ZnPtAgGa (F-43m)

This crystal was derived from MgPtAgGa (F-43m; itself made from MgPtZn2 by substitution) by replacing Mg by Zn.

PBEsol: plane-wave DFT (Quantum ESPRESSO), gave the structure
MACE-MPA-0: machine-learned potential, relaxed for itself
r2SCAN: meta-GGA DFT (VASP), at the PBEsol geometry
rev-vdW-DF2: plane-wave DFT (VASP), relaxed for itself

Computing times, on virtual CPUs of a shared server
Method | k-points | One run
PBEsol (Quantum ESPRESSO) | 10×10×10 | 78 s on 2 CPUs
rev-vdW-DF2 (VASP) | 10×10×10 | not given
r2SCAN (VASP) | 10×10×10 | not given
MACE-MPA-0 | n/a | under 1 s on 1 CPU
One run is the wall time to compute the 4-atom cell from scratch, at fixed geometry with those k-points, plus any analysis of its bands, orbitals and charges, which differs between methods.

A machine-learned potential finds that this structure, once disturbed, distorts and gains at least 119 meV per atom. The density of states is a broadened average over interpolated bands, and can be 20% or more from the value at the Fermi level itself. The Fermi velocity is from interpolated bands, which at times puts it 10 to 20% too low.

{"space_group": "F-43m (No. 216)", "abc_angstrom": [6.228, 6.228, 6.228], "angles": [90, 90, 90], "sites": [["Zn", "4b", 0, 0, 0.5], ["Ga", "4c", 0.25, 0.25, 0.25], ["Ag", "4d", 0.25, 0.25, 0.75], ["Pt", "4a", 0, 0, 0]]}

Property | PBEsol | MACE-MPA-0 | r2SCAN | rev-vdW-DF2
Formation energy (eV/atom) | −0.157 | −0.159 | n/a | −0.132
Volume per atom (Å³) | 15.10 | 15.91 | n/a | 15.60
Density of states at E_F (states/eV per atom) | 0.32 | n/a | 0.29 | 0.35
Mean Fermi velocity (10⁵ m/s) | 10.2 | n/a | 11.1 | 9.6

It has no band gap in PBEsol.

At 0 K, MACE-MPA-0 finds it unstable against strain.